Relaxed structures: Zr5In

In Zr5In, one In atom in 6 was replaced by Cd or Pb. All runs used one cell of 36 atoms, in which the atoms and the lattice relaxed.

Zr5In (P-62m), relaxed in r2SCAN+SOC:
{"group": "P-62m", "cell": {"a": 5.547, "c": 5.183}, "sites": [["In", "1a", 0, 0, 0], ["Zr", "2c", "1/3", "2/3", 0], ["Zr", "3g", 0, 0.3226, 0.5]]}

Zr5In (P-62m), relaxed in HSEsol:
{"group": "P-62m", "cell": {"a": 5.503, "c": 5.12}, "sites": [["In", "1a", 0, 0, 0], ["Zr", "2c", "1/3", "2/3", 0], ["Zr", "3g", 0, 0.3221, 0.5]]}

Cd substituting for In in Zr5In (P-62m), 1 in 6, relaxed in r2SCAN:
{"group": "P-6m2", "cell": {"a": 9.6, "c": 10.373}, "sites": [["Cd", "1a", 0, 0, 0], ["In", "1b", 0, 0, 0.5], ["In", "1c", "1/3", "2/3", 0], ["In", "1d", "1/3", "2/3", 0.5], ["In", "1e", "2/3", "1/3", 0], ["In", "1f", "2/3", "1/3", 0.5], ["Zr", "6l", 0.0006, 0.3339, 0], ["Zr", "6m", 0.3333, 0.0004, 0.5], ["Zr", "6n", 0.2152, 0.1076, 0.2499], ["Zr", "6n", 0.2256, 0.4511, 0.2497], ["Zr", "6n", 0.5593, 0.1186, 0.2499]]}

Cd substituting for In in Zr5In (P-62m), 1 in 6, relaxed in PBEsol:
{"group": "P-6m2", "cell": {"a": 9.443, "c": 10.294}, "sites": [["Cd", "1a", 0, 0, 0], ["In", "1b", 0, 0, 0.5], ["In", "1c", "1/3", "2/3", 0], ["In", "1d", "1/3", "2/3", 0.5], ["In", "1e", "2/3", "1/3", 0], ["In", "1f", "2/3", "1/3", 0.5], ["Zr", "6l", 0.0005, 0.3339, 0], ["Zr", "6m", 0.3334, 0.0004, 0.5], ["Zr", "6n", 0.2164, 0.1082, 0.2499], ["Zr", "6n", 0.2249, 0.4499, 0.2498], ["Zr", "6n", 0.5587, 0.1173, 0.2498]]}

Cd substituting for In in Zr5In (P-62m), 1 in 6, relaxed in r2SCAN+SOC:
{"group": "P-6m2", "cell": {"a": 9.599, "c": 10.372}, "sites": [["Cd", "1a", 0, 0, 0], ["In", "1b", 0, 0, 0.5], ["In", "1c", "1/3", "2/3", 0], ["In", "1d", "1/3", "2/3", 0.5], ["In", "1e", "2/3", "1/3", 0], ["In", "1f", "2/3", "1/3", 0.5], ["Zr", "6l", 0.0006, 0.3339, 0], ["Zr", "6m", 0.3333, 0.0004, 0.5], ["Zr", "6n", 0.2152, 0.1076, 0.2498], ["Zr", "6n", 0.2256, 0.4512, 0.2498], ["Zr", "6n", 0.5593, 0.1187, 0.2499]]}

Cd substituting for In in Zr5In (P-62m), 1 in 6, relaxed in HSE06:
{"group": "P-6m2", "cell": {"a": 9.616, "c": 10.332}, "sites": [["Cd", "1a", 0, 0, 0], ["In", "1b", 0, 0, 0.5], ["In", "1c", "1/3", "2/3", 0], ["In", "1d", "1/3", "2/3", 0.5], ["In", "1e", "2/3", "1/3", 0], ["In", "1f", "2/3", "1/3", 0.5], ["Zr", "6l", 0.0008, 0.334, 0], ["Zr", "6m", 0.3333, 0.0003, 0.5], ["Zr", "6n", 0.2151, 0.1075, 0.2499], ["Zr", "6n", 0.2257, 0.4514, 0.2498], ["Zr", "6n", 0.5594, 0.1189, 0.2499]]}

Pb substituting for In in Zr5In (P-62m), 1 in 6, relaxed in r2SCAN:
{"group": "P-6m2", "cell": {"a": 9.621, "c": 10.363}, "sites": [["In", "1b", 0, 0, 0.5], ["In", "1c", "1/3", "2/3", 0], ["In", "1d", "1/3", "2/3", 0.5], ["In", "1e", "2/3", "1/3", 0], ["In", "1f", "2/3", "1/3", 0.5], ["Pb", "1a", 0, 0, 0], ["Zr", "6l", 0.3344, 0, 0], ["Zr", "6m", 0.0001, 0.3336, 0.5], ["Zr", "6n", 0.2156, 0.1078, 0.2512], ["Zr", "6n", 0.2261, 0.4521, 0.2504], ["Zr", "6n", 0.5589, 0.1179, 0.2499]]}

Pb substituting for In in Zr5In (P-62m), 1 in 6, relaxed in PBEsol:
{"group": "P-6m2", "cell": {"a": 9.465, "c": 10.289}, "sites": [["In", "1b", 0, 0, 0.5], ["In", "1c", "1/3", "2/3", 0], ["In", "1d", "1/3", "2/3", 0.5], ["In", "1e", "2/3", "1/3", 0], ["In", "1f", "2/3", "1/3", 0.5], ["Pb", "1a", 0, 0, 0], ["Zr", "6l", 0, 0.3343, 0], ["Zr", "6m", 0.0002, 0.3336, 0.5], ["Zr", "6n", 0.2171, 0.1085, 0.2512], ["Zr", "6n", 0.2254, 0.4509, 0.2504], ["Zr", "6n", 0.5584, 0.1167, 0.25]]}

Pb substituting for In in Zr5In (P-62m), 1 in 6, relaxed in r2SCAN+SOC:
{"group": "P-6m2", "cell": {"a": 9.618, "c": 10.362}, "sites": [["In", "1b", 0, 0, 0.5], ["In", "1c", "1/3", "2/3", 0], ["In", "1d", "1/3", "2/3", 0.5], ["In", "1e", "2/3", "1/3", 0], ["In", "1f", "2/3", "1/3", 0.5], ["Pb", "1a", 0, 0, 0], ["Zr", "6l", 0.0001, 0.3343, 0], ["Zr", "6m", 0.0001, 0.3336, 0.5], ["Zr", "6n", 0.2156, 0.1078, 0.251], ["Zr", "6n", 0.226, 0.4521, 0.2504], ["Zr", "6n", 0.559, 0.1179, 0.2499]]}

Pb substituting for In in Zr5In (P-62m), 1 in 6, relaxed in HSE06:
{"group": "P-6m2", "cell": {"a": 9.632, "c": 10.318}, "sites": [["In", "1b", 0, 0, 0.5], ["In", "1c", "1/3", "2/3", 0], ["In", "1d", "1/3", "2/3", 0.5], ["In", "1e", "2/3", "1/3", 0], ["In", "1f", "2/3", "1/3", 0.5], ["Pb", "1a", 0, 0, 0], ["Zr", "6l", 0.3343, 0.0001, 0], ["Zr", "6m", 0.0001, 0.3335, 0.5], ["Zr", "6n", 0.2153, 0.1076, 0.251], ["Zr", "6n", 0.2262, 0.4523, 0.2505], ["Zr", "6n", 0.559, 0.118, 0.25]]}

Pb substituting for In in Zr5In (P-62m), 1 in 6, relaxed in HSEsol:
{"group": "P-6m2", "cell": {"a": 9.542, "c": 10.237}, "sites": [["In", "1b", 0, 0, 0.5], ["In", "1c", "1/3", "2/3", 0], ["In", "1d", "1/3", "2/3", 0.5], ["In", "1e", "2/3", "1/3", 0], ["In", "1f", "2/3", "1/3", 0.5], ["Pb", "1a", 0, 0, 0], ["Zr", "6l", 0.3343, 0.0001, 0], ["Zr", "6m", 0.0001, 0.3336, 0.5], ["Zr", "6n", 0.2151, 0.1076, 0.251], ["Zr", "6n", 0.2262, 0.4525, 0.2504], ["Zr", "6n", 0.5591, 0.1182, 0.25]]}
